Relaxed structures: Ge5Si5C2

In Ge5Si5C2, one Ge atom in 20 (site 2 of 5) was replaced by Ga or Sb. All runs used one cell of 48 atoms, in which the atoms and the lattice relaxed.

Ge5Si5C2 (Pm), relaxed in PBEsol:
{"group": "Pm", "cell": {"a": 6.389, "b": 3.65, "c": 9.172, "beta": 90.18}, "sites": [["C", "1a", 0.6922, 0, 0.0843], ["C", "1b", 0.1473, 0.5, 0.0819], ["Ge", "1a", 0.3226, 0, 0.1433], ["Ge", "1a", 0.6679, 0, 0.8681], ["Ge", "1a", 0.9973, 0, 0.7508], ["Ge", "1b", 0.1657, 0.5, 0.865], ["Ge", "1b", 0.5025, 0.5, 0.5044], ["Si", "1a", 0.33, 0, 0.4054], ["Si", "1a", 0.9986, 0, 0.4937], ["Si", "1b", 0.4998, 0.5, 0.7651], ["Si", "1b", 0.8346, 0.5, 0.3975], ["Si", "1b", 0.8414, 0.5, 0.1407]]}

Ga substituting for Ge (site 2 of 5) in Ge5Si5C2 (Pm), 1 in 20, relaxed in PBEsol:
48
Lattice="-6.4057 7.2326 0.0052 -6.4057 -7.2326 0.0052 -6.4132 0 9.2245" pbc="T T T"
Ge -8.518 -3.612 1.229
Ge -8.529 0.01 1.196
Ge -2.113 -0.005 1.223
Ge -11.722 1.808 1.236
Ge -5.341 1.808 1.248
Ge -8.529 3.606 1.196
Ge -11.743 -1.808 1.259
Ge -5.337 -1.808 1.254
Si -9.603 -1.796 2.175
Si -3.197 -1.821 2.17
Si -9.602 1.808 2.166
Si -3.203 1.808 2.168
Ge -6.42 -3.627 2.318
Ge -12.825 0.011 2.323
Ge -6.442 0.001 2.312
Ge -6.442 3.615 2.312
Ga -9.555 1.808 4.519
Ge -9.588 -5.424 4.568
Ge -9.593 -1.766 4.572
Ge -9.593 5.382 4.572
Si -12.823 -3.636 4.683
Si -12.825 -0.013 4.689
Si -6.418 0.02 4.678
Si -12.825 3.629 4.689
Si -10.707 -3.597 5.481
Si -4.301 -0.019 5.476
Si -10.717 0.051 5.507
Si -10.717 3.565 5.507
Si -13.888 -1.826 5.575
Si -7.482 -1.79 5.569
Si -13.882 1.808 5.571
Si -7.5 1.808 5.589
Ge -10.754 -3.613 7.89
Si -13.847 -1.813 7.936
Si -7.441 -1.803 7.931
Ge -17.16 -0.004 7.895
Ge -10.757 -0.007 7.897
Si -13.841 1.808 7.93
Si -7.433 1.808 7.929
Ge -10.757 3.623 7.897
C -14.787 -0.009 8.443
C -14.787 3.625 8.443
C -11.873 -5.424 8.473
C -14.795 -3.613 8.469
C -11.873 -1.812 8.488
C -8.389 -0.004 8.464
C -11.872 1.808 8.484
C -11.873 5.428 8.488

Sb substituting for Ge (site 2 of 5) in Ge5Si5C2 (Pm), 1 in 20, relaxed in PBEsol:
48
Lattice="-6.6308 7.4223 0.0335 -6.6308 -7.4223 0.0335 -6.6786 0 9.0459" pbc="T T T"
Ge -8.847 0 1.049
Ge -8.847 3.711 1.049
Ge -2.321 0.037 1.233
Ge -12.434 1.856 1.185
Ge -8.952 -3.749 1.267
Ge -12.198 -1.93 1.319
Ge -5.567 -1.781 1.286
Ge -5.459 1.856 1.337
Si -10.136 1.856 1.636
Si -3.345 -1.886 2.08
Si -9.975 -1.825 2.113
Ge -6.74 -3.652 2.186
Ge -13.371 -0.059 2.219
Ge -6.733 0.058 2.309
Ge -6.733 3.653 2.309
Si -9.961 -5.567 2.381
Sb -9.951 1.856 4.245
Si -6.675 -3.699 4.544
Ge -9.93 -1.878 4.553
Si -13.306 -0.012 4.578
Ge -9.93 5.589 4.553
Si -13.235 -3.731 4.728
Si -6.604 0.02 4.695
Ge -9.906 -5.567 4.76
Si -11.148 -0.061 5.387
Si -11.148 3.772 5.387
Si -11.069 -3.702 5.539
Si -14.355 -1.861 5.484
Si -7.724 -1.85 5.45
Si -4.438 -0.009 5.505
Si -14.277 1.856 5.533
Si -7.739 1.856 5.515
Si -14.021 -1.419 7.754
Ge -11.022 0.1 7.791
Si -8.165 1.856 7.822
Ge -11.022 3.611 7.791
Si -14.021 5.13 7.754
Ge -11.568 -3.781 7.911
Ge -18.199 0.07 7.945
Si -13.942 1.856 7.873
C -12.885 -5.567 8.261
C -12.258 -1.788 8.34
C -9.065 0.211 8.333
C -12.258 5.499 8.34
C -15.696 -3.923 8.366
C -14.659 0.172 8.38
C -12.059 1.856 8.373
C -14.659 3.539 8.38
